Computed properties of W2Pd12InGa (I4/mmm)

W2Pd12InGa was modelled from WPd6In (P4/mmm) by replacing 50% of the In by Ga in an ordered pattern.

We optimised the atoms and lattice with plane-wave r2SCAN in VASP, keeping the symmetry. For comparison we relaxed it with PBEsol (VASP) and the machine-learned potential PET-OMat-S.

Computing times, on virtual CPUs of a shared Intel Xeon server
Method | k-points | One run
r2SCAN (VASP) | 6×6×6 | 3.4 min on 8 CPUs
PBEsol (VASP) | 6×6×6 | 4.3 min on 2 CPUs
r2SCAN-L (VASP) | 6×6×6 | 1.8 min on 6 CPUs
PET-OMat-S | n/a | under 1 s on 1 CPU
One run is the wall time to compute the 16-atom cell from scratch, at fixed geometry with those k-points, plus any analysis of its bands, orbitals and charges, which differs between methods.

The density of states is a broadened average over interpolated bands, and can be 20% or more from the value at the Fermi level itself.

The crystal is tetragonal (I4/mmm). Its primitive cell in POSCAR format:
W2Pd12InGa
1.0
-3.9164 3.9164 0
-3.9164 -3.9164 0
3.9164 0 7.9035
Pd Ga In W
12 1 1 2
Direct
0 0.5 0
0.5 0 0
0.25 0.75 0.5
0.75 0.25 0.5
0.3675 0.8724 0.24
0.8724 0.3675 0.24
0.6276 0.1325 0.76
0.1325 0.6276 0.76
0.8724 0.8724 0.24
0.3675 0.3675 0.24
0.1325 0.1325 0.76
0.6276 0.6276 0.76
0.25 0.25 0.5
0.75 0.75 0.5
0.9981 0.9981 0.9963
0.5019 0.5019 0.0037

Property | Method and value
Formation energy (eV/atom) | r2SCAN gives −0.238, PBEsol gives −0.277, PET-OMat-S gives −0.267
Volume per atom (Å³) | r2SCAN gives 15.15, PBEsol gives 14.81, PET-OMat-S gives 15.49
Bulk modulus (GPa) | PET-OMat-S gives 169
Density of states within 0.4 eV of E_F (states/eV per atom) | r2SCAN gives 0.62, PBEsol gives 0.64

It has no band gap in r2SCAN, and the states at the Fermi level are mainly Pd d and W d.

At 0 K, PET-OMat-S finds no imaginary vibration in a supercell of 64 atoms. Its r2SCAN energy of mixing from WPd6In and WPd6Ga in the P4/mmm structure is +4 meV/atom.